Relaxed structures: CaCuAlSb2

Films of CaCuAlSb2 with (11-20) faces were cut to different thicknesses. Each has the bulk's composition, and bare surfaces. Indices refer to the conventional cell of the ordered crystal (P3m1). The in-plane lattice was held at the bulk's, and all atoms relaxed.

The (11-20) surface of CaCuAlSb2 (P3m1), 4.4 Å film, relaxed in PBEsol (VASP):
10
Lattice="7.5768 0 0 0 7.6132 0 0 0 15.1977" pbc="T T F"
Sb 2.002 6.362 6.159
Sb 5.643 1.268 6.327
Ca 0.169 3.773 6.903
Al 4.432 6.628 7.125
Cu 2.907 1.002 7.174
Cu 2.907 4.809 8.024
Al 4.432 2.821 8.073
Ca 0.169 7.58 8.294
Sb 5.643 5.075 8.871
Sb 2.002 2.555 9.039

The (11-20) surface of CaCuAlSb2 (P3m1), 6.6 Å film, relaxed in PBEsol (VASP):
15
Lattice="7.5768 0 0 0 7.6132 0 0 0 17.3955" pbc="T T F"
Sb 1.916 6.429 6.27
Sb 5.616 1.171 6.356
Ca 0.16 3.775 6.598
Al 4.391 6.526 6.995
Cu 3.02 1.031 7.168
Ca 0.196 0.105 8.698
Al 4.764 2.2 8.698
Sb 2.029 2.828 8.698
Sb 5.651 4.825 8.698
Cu 2.615 5.472 8.698
Cu 3.02 1.031 10.228
Al 4.391 6.526 10.401
Ca 0.16 3.775 10.797
Sb 5.616 1.171 11.04
Sb 1.916 6.429 11.125

The (11-20) surface of CaCuAlSb2 (P3m1), 8.8 Å film, relaxed in PBEsol (VASP):
20
Lattice="7.5768 0 0 0 7.6132 0 0 0 19.5932" pbc="T T F"
Sb 1.996 6.385 6.168
Sb 5.593 1.233 6.387
Ca 0.209 3.779 6.736
Cu 3.001 1.042 7.1
Al 4.4 6.556 7.083
Ca 0.234 0.036 8.468
Cu 2.511 5.233 8.503
Al 4.662 2.401 8.622
Sb 2.004 2.653 8.829
Sb 5.697 4.941 8.763
Sb 5.697 1.134 10.83
Sb 2.004 6.46 10.764
Al 4.662 6.207 10.971
Cu 2.511 1.426 11.09
Ca 0.234 3.843 11.125
Al 4.4 2.749 12.51
Cu 3.001 4.848 12.493
Ca 0.209 7.586 12.857
Sb 5.593 5.039 13.207
Sb 1.996 2.579 13.425
